Relaxed structures: In4GaAs5

Hydrostatic pressure was applied to In4GaAs5. The atoms and the lattice relaxed at each pressure.

In4GaAs5 (R3m), relaxed in r2SCAN+rVV10 (VASP):
{"group": "R3m", "cell": {"a": 4.245, "c": 52.057}, "sites": [["As", "3a", 0, 0, 0.2028], ["As", "3a", 0, 0, 0.4002], ["As", "3a", 0, 0, 0.5971], ["As", "3a", 0, 0, 0.8015], ["As", "3a", 0, 0, 0.9988], ["Ga", "3a", 0, 0, 0.2498], ["In", "3a", 0, 0, 0.0493], ["In", "3a", 0, 0, 0.4507], ["In", "3a", 0, 0, 0.6478], ["In", "3a", 0, 0, 0.852]]}

In4GaAs5 (R3m), relaxed in revPBE (SIESTA):
{"group": "R3m", "cell": {"a": 4.382, "c": 53.642}, "sites": [["As", "3a", 0, 0, 0.2026], ["As", "3a", 0, 0, 0.4001], ["As", "3a", 0, 0, 0.5973], ["As", "3a", 0, 0, 0.8014], ["As", "3a", 0, 0, 0.9988], ["Ga", "3a", 0, 0, 0.2499], ["In", "3a", 0, 0, 0.0493], ["In", "3a", 0, 0, 0.4506], ["In", "3a", 0, 0, 0.6481], ["In", "3a", 0, 0, 0.8519]]}

In4GaAs5 (started in R3m), at 1 GPa, relaxed in PBEsol (VASP):
{"group": "Cm", "cell": {"a": 7.319, "b": 4.225, "c": 17.438, "beta": 98.04}, "sites": [["As", "2a", 0.0012, 0, 0.0037], ["As", "2a", 0.0999, 0.5, 0.7996], ["As", "2a", 0.1984, 0, 0.5955], ["As", "2a", 0.2973, 0.5, 0.3915], ["As", "2a", 0.4029, 0, 0.2088], ["Ga", "2a", 0.25, 0.5, 0.25], ["In", "2a", 0.0493, 0.5, 0.6481], ["In", "2a", 0.1481, 0, 0.4439], ["In", "2a", 0.3521, 0, 0.0566], ["In", "2a", 0.4508, 0.5, 0.8523]]}

In4GaAs5 (started in R3m), at 1 GPa, relaxed in revPBE (SIESTA):
{"group": "Cm", "cell": {"a": 7.538, "b": 4.35, "c": 17.942, "beta": 98.06}, "sites": [["As", "2a", 0.0012, 0, 0.0036], ["As", "2a", 0.0999, 0.5, 0.7997], ["As", "2a", 0.1986, 0, 0.5958], ["As", "2a", 0.2975, 0.5, 0.3921], ["As", "2a", 0.4027, 0, 0.2081], ["Ga", "2a", 0.2501, 0.5, 0.2502], ["In", "2a", 0.0493, 0.5, 0.6481], ["In", "2a", 0.1481, 0, 0.4442], ["In", "2a", 0.3519, 0, 0.056], ["In", "2a", 0.4506, 0.5, 0.852]]}

In4GaAs5 (started in R3m), at 2 GPa, relaxed in PBEsol (VASP):
{"group": "Cm", "cell": {"a": 7.28, "b": 4.203, "c": 17.352, "beta": 98.04}, "sites": [["As", "2a", 0.097, 0.5, 0.7911], ["As", "2a", 0.2028, 0, 0.6087], ["As", "2a", 0.3016, 0.5, 0.4046], ["As", "2a", 0.4001, 0, 0.2004], ["As", "2a", 0.4989, 0.5, 0.9962], ["Ga", "2a", 0.25, 0, 0.7502], ["In", "2a", 0.0492, 0, 0.1476], ["In", "2a", 0.1479, 0.5, 0.9433], ["In", "2a", 0.3519, 0.5, 0.5561], ["In", "2a", 0.4506, 0, 0.3518]]}

In4GaAs5 (started in R3m), at 2 GPa, relaxed in revPBE (SIESTA):
{"group": "Cm", "cell": {"a": 7.489, "b": 4.321, "c": 17.83, "beta": 98.06}, "sites": [["As", "2a", 0.0012, 0, 0.0036], ["As", "2a", 0.0999, 0.5, 0.7997], ["As", "2a", 0.1986, 0, 0.5958], ["As", "2a", 0.2974, 0.5, 0.392], ["As", "2a", 0.4028, 0, 0.2083], ["Ga", "2a", 0.25, 0.5, 0.2501], ["In", "2a", 0.0494, 0.5, 0.6482], ["In", "2a", 0.1481, 0, 0.4442], ["In", "2a", 0.352, 0, 0.0561], ["In", "2a", 0.4507, 0.5, 0.8521]]}

In4GaAs5 (started in R3m), at 4 GPa, relaxed in PBEsol (VASP):
{"group": "Cm", "cell": {"a": 7.209, "b": 4.162, "c": 17.197, "beta": 98.03}, "sites": [["As", "2a", 0.0012, 0, 0.0038], ["As", "2a", 0.0998, 0.5, 0.7995], ["As", "2a", 0.1985, 0, 0.5952], ["As", "2a", 0.2971, 0.5, 0.3911], ["As", "2a", 0.4031, 0, 0.2092], ["Ga", "2a", 0.2499, 0.5, 0.2495], ["In", "2a", 0.0495, 0.5, 0.6482], ["In", "2a", 0.148, 0, 0.4439], ["In", "2a", 0.3523, 0, 0.057], ["In", "2a", 0.4508, 0.5, 0.8525]]}

In4GaAs5 (started in R3m), at 4 GPa, relaxed in r2SCAN+rVV10 (VASP):
{"group": "Cm", "cell": {"a": 7.21, "b": 4.163, "c": 17.215, "beta": 98.02}, "sites": [["As", "2a", 0.0965, 0.5, 0.7907], ["As", "2a", 0.2029, 0, 0.6089], ["As", "2a", 0.3017, 0.5, 0.405], ["As", "2a", 0.4005, 0, 0.2007], ["As", "2a", 0.499, 0.5, 0.9963], ["Ga", "2a", 0.2495, 0, 0.75], ["In", "2a", 0.0495, 0, 0.1475], ["In", "2a", 0.1478, 0.5, 0.9429], ["In", "2a", 0.352, 0.5, 0.5562], ["In", "2a", 0.4507, 0, 0.3519]]}

In4GaAs5 (started in R3m), at 4 GPa, relaxed in revPBE (SIESTA):
{"group": "Cm", "cell": {"a": 7.404, "b": 4.272, "c": 17.641, "beta": 98.05}, "sites": [["As", "2a", 0.0972, 0.5, 0.7915], ["As", "2a", 0.2029, 0, 0.6083], ["As", "2a", 0.3014, 0.5, 0.4044], ["As", "2a", 0.4001, 0, 0.2004], ["As", "2a", 0.4986, 0.5, 0.9963], ["Ga", "2a", 0.2501, 0, 0.7503], ["In", "2a", 0.0493, 0, 0.1477], ["In", "2a", 0.1478, 0.5, 0.9436], ["In", "2a", 0.3521, 0.5, 0.5558], ["In", "2a", 0.4506, 0, 0.3518]]}
